Orthorhombic Rh4Ni4Zn5C4 from first principles

The starting structure is that of Rh8Zn5B4 (Cmmm), with the Rh on one of its sites replaced by Ni, and B replaced by C.

Method
VASP relaxed the atoms and the lattice in PBE, with PBE PAW potentials (C, Ni_pv, Zn, Rh_pv), a 520 eV cutoff, Gaussian smearing of 0.1 eV and 4×4×10 k-points along the computed cell's own vectors. The spins are collinear and spin–orbit coupling is left out, so no moment has an orbital part. An atom's moment is the part within a sphere round it, so the atoms' moments needn't add up to the cell's.

Computing times, on virtual CPUs of a shared Intel Xeon server
Method | k-points | Work | Runs | Total CPU time
PBE (VASP) | 4×4×10 | 1 cell of 17 atoms, relaxed | 6 | 3.6 h
A total includes any relaxation, mostly from another method's geometry, and further runs for band edges, spin states, other properties or references, whose cells and meshes can differ.

The PBE formation energy is against the pure elements, each relaxed by the same method, and has no fitted corrections. In a test on known compounds, such values lay typically 0.05 eV per atom from measured enthalpies, and over 0.18 in one case of ten.

Structure
The crystal is orthorhombic, Cmmm (No. 65), with a = 8.280 Å, b = 17.156 Å, c = 2.727 Å. These and the sites are of the conventional cell, and the computed one has 17 atoms.

Element | Site | Position | Spin moment in PBE (μB)
C | 8q | 0.3090, 0.1544, 1/2 | 0.00
Ni | 8p | 0.1868, 0.1001, 0 | 0.00
Zn | 4j | 0, 0.1854, 1/2 | 0.00
Zn | 4h | 0.3415, 0, 1/2 | 0.00
Zn | 2d | 0, 0, 1/2 | 0.00
Rh | 4i | 0, 0.3776, 0 | 0.00
Rh | 4e | 1/4, 1/4, 0 | 0.00

Results
Property | Method and value
Net spin moment of the 17-atom cell | PBE gives 0.00 μB
Formation energy | PBE gives 0.177 eV/atom
Volume | PBE gives 11.39 Å³ per atom

In PBE the state given has no atom with a moment of 0.1 μB or more, and no gap or one of under 0.1 eV. Its spins started with sizes of 1.5 μB on Ni. The crystal was first relaxed from a start with parallel spins, and two other patterns of signs were then tried at that geometry. Both ended with much the same moments as the first. An order that wasn't tried may lie lower. The relaxation kept the symmetry of the atoms and their starting spins. Any distortions of under 0.02 Å were then averaged out.

As the formation energy is positive, the crystal is unstable against its elements in this method.